Crystal record: Ti2PdNi2 (P4/mbm)

The starting structure is a calculated one from the Alexandria database (agm003023402).

Method
VASP relaxed the cell in r2SCAN, with PBE PAW potentials (Ti_sv, Ni, Pd), a 450 eV cutoff, Gaussian smearing of 0.1 eV. A copy was also relaxed with PBEsol (VASP) and the machine-learned potential MACE-MPA-0.

Computing times, on virtual CPUs of a shared AMD EPYC server
Method | k-points | One run
r2SCAN (VASP) | 5×5×12 | not given
r2SCAN (GPAW) | 5×5×12 | 7.5 min on 8 CPUs
PBEsol (VASP) | 5×5×12 | not given
TM (VASP) | 5×5×12 | not given
r2SCAN+rVV10 (VASP) | 5×5×12 | not given
MACE-MPA-0 | n/a | under 1 s on 1 CPU
One run is the wall time to compute the 10-atom cell from scratch, at fixed geometry with those k-points, plus any analysis of its bands, orbitals and charges, which differs between methods.

The properties listed below are for a state with no moment on Ni. The density of states is a broadened average over interpolated bands, and can be 20% or more from the value at the Fermi level itself.

Structure
The crystal is tetragonal (P4/mbm). Its primitive cell in POSCAR format:
Ti2PdNi2
1.0
6.8174 0 0
0 6.8174 0
0 0 2.9102
Ti Ni Pd
4 4 2
Direct
0.1715 0.6715 0
0.8285 0.3285 0
0.3285 0.1715 0
0.6715 0.8285 0
0.373 0.873 0.5
0.627 0.127 0.5
0.127 0.373 0.5
0.873 0.627 0.5
0 0 0.5
0.5 0.5 0.5

Stability
At 0 K, MACE-MPA-0 finds it unstable, with imaginary vibration in a supercell of 20 atoms (down to 98i cm⁻¹).

Properties
Method | Formation energy (eV/atom) | Volume per atom (Å³) | Bulk modulus (GPa) | Density of states at E_F (states/eV per atom)
r2SCAN | −0.509 | 13.53 | n/a | 0.53
PBEsol | −0.519 | 13.25 | n/a | 0.60
MACE-MPA-0 | −0.483 | 13.82 | 145 | n/a

It has no band gap in r2SCAN, and the states at the Fermi level are mainly Ti d and Ni d. The force field EAM disagrees on the volume per atom, giving 14.90 Å³.